Relaxed structures: SnSiC2

One point defect at a time was put into SnSiC2: Sn vacancy; Cu interstitial. The perfect cell has 32 atoms. Its lattice was held, and the atoms relaxed.

A neutral Sn vacancy in SnSiC2 (P63mc), 32-atom cell, spin-polarized, relaxed in PBEsol (VASP):
{"group": "P3m1", "cell": {"a": 6.64, "c": 10.929}, "sites": [["C", "1a", 0, 0, 0.7224], ["C", "1b", "1/3", "2/3", 0.2387], ["C", "1c", "2/3", "1/3", 0.0164], ["C", "1c", "2/3", "1/3", 0.5157], ["C", "3d", 0.1666, 0.3331, 0.5166], ["C", "3d", 0.1694, 0.3389, 0.0169], ["C", "3d", 0.3333, 0.1667, 0.2379], ["C", "3d", 0.5002, 0.0004, 0.7365], ["Si", "1c", "2/3", "1/3", 0.1857], ["Si", "1c", "2/3", "1/3", 0.685], ["Si", "3d", 0.1653, 0.3305, 0.1857], ["Si", "3d", 0.1663, 0.3326, 0.6872], ["Sn", "1b", "1/3", "2/3", 0.4392], ["Sn", "3d", 0.333, 0.1665, 0.4388], ["Sn", "3d", 0.5019, 0.0038, 0.936]]}

A neutral Cu interstitial in SnSiC2 (P63mc), 32-atom cell, relaxed in PBEsol (VASP):
{"group": "P3m1", "cell": {"a": 6.64, "c": 10.929}, "sites": [["C", "1a", 0, 0, 0.7393], ["C", "1b", "1/3", "2/3", 0.2394], ["C", "1c", "2/3", "1/3", 0.0174], ["C", "1c", "2/3", "1/3", 0.5218], ["C", "3d", 0.1678, 0.3357, 0.0143], ["C", "3d", 0.1681, 0.3363, 0.5203], ["C", "3d", 0.3445, 0.1722, 0.237], ["C", "3d", 0.5001, 0.0002, 0.7389], ["Cu", "1a", 0, 0, 0.2806], ["Si", "1c", "2/3", "1/3", 0.1862], ["Si", "1c", "2/3", "1/3", 0.6906], ["Si", "3d", 0.1675, 0.335, 0.689], ["Si", "3d", 0.1756, 0.3511, 0.1806], ["Sn", "1a", 0, 0, 0.9397], ["Sn", "1b", "1/3", "2/3", 0.4421], ["Sn", "3d", 0.3353, 0.1676, 0.4454], ["Sn", "3d", 0.5012, 0.0024, 0.9373]]}
